Relaxed structures: In2SbAs

The amount of Ge in strained In2SbAs was varied, by putting it in place of one As atom in cells of 32 and 16 atoms. In each cell the atoms and the lattice normal to the strained plane relaxed.

Ge substituting for As in In2SbAs (P-4m2), under +2% of biaxial strain in the (001) plane, 12.5% Ge, relaxed in PBE (VASP):
{"group": "I-42m", "cell": {"a": 13.095, "c": 12.554}, "sites": [["As", "2a", 0, 0, 0], ["As", "4c", 0, 0.5, 0], ["As", "8i", 0.2493, 0.2493, 0.999], ["Ge", "2b", 0, 0, 0.5], ["In", "8i", 0.1241, 0.1241, 0.3867], ["In", "8i", 0.1243, 0.1243, 0.8826], ["In", "16j", 0.1246, 0.3742, 0.6164], ["Sb", "16j", 0.0011, 0.2498, 0.2501]]}

Ge substituting for As in In2SbAs (P-4m2), under +2% of biaxial strain in the (001) plane, 25% Ge, relaxed in PBE (VASP):
{"group": "I-4m2", "cell": {"a": 9.259, "c": 12.516}, "sites": [["As", "2c", 0, 0.5, 0.25], ["As", "4e", 0, 0, 0.2497], ["Ge", "2d", 0, 0.5, 0.75], ["In", "8i", 0, 0.2504, 0.1318], ["In", "8i", 0, 0.2513, 0.6376], ["Sb", "8g", 0.2475, 0.2475, 0.5]]}
